Computed properties of HfTa2C3 (C2/m)

The starting structure is that of TaC (Fm-3m), with 1/3 of the Ta replaced by Hf in one ordered arrangement.

PBE: plane-wave DFT (VASP), gave the structure
PET-OMat-S: machine-learned potential, relaxed for itself

Computing times, on virtual CPUs of a shared server
Method | k-points | One run
PBE (VASP) | 8×8×7 | 2.6 min on 4 CPUs
PET-OMat-S | n/a | under 1 s on 1 CPU
One run is the wall time to compute the 12-atom cell from scratch, at fixed geometry with those k-points, plus any analysis of its bands, orbitals and charges, which differs between methods.

The density of states is a broadened average over interpolated bands, and can be 20% or more from the value at the Fermi level itself. The formation energy's elemental references include diamond-cubic C.

The crystal is monoclinic (C2/m). Its primitive cell in extended XYZ format, in Å:
12
Lattice="-4.7995 2.7701 0 4.7995 2.7701 0 0 -1.8457 -5.2357" pbc="T T T"
C -1.584 2.78 -3.902
C 1.584 2.78 -3.902
C -1.584 0.915 -1.333
C 0 -0.016 -3.888
C 1.584 0.915 -1.333
C 0 3.711 -1.348
Hf -1.6 2.77 0
Hf 1.6 2.77 0
Ta 0 0 0
Ta 0 1.847 -2.618
Ta 3.185 1.847 -2.618
Ta -3.185 1.847 -2.618

At 0 K, PET-OMat-S finds no imaginary vibration at the zone centre.

Method | Formation energy (eV/atom) | Volume per atom (Å³) | Bulk modulus (GPa) | Density of states within 0.4 eV of E_F (states/eV per atom)
PBE | −0.802 | 11.60 | n/a | 0.28
PET-OMat-S | −0.800 | 11.60 | 286 | n/a

It has no band gap in PBE, and the states at the Fermi level are mainly Ta d and C p.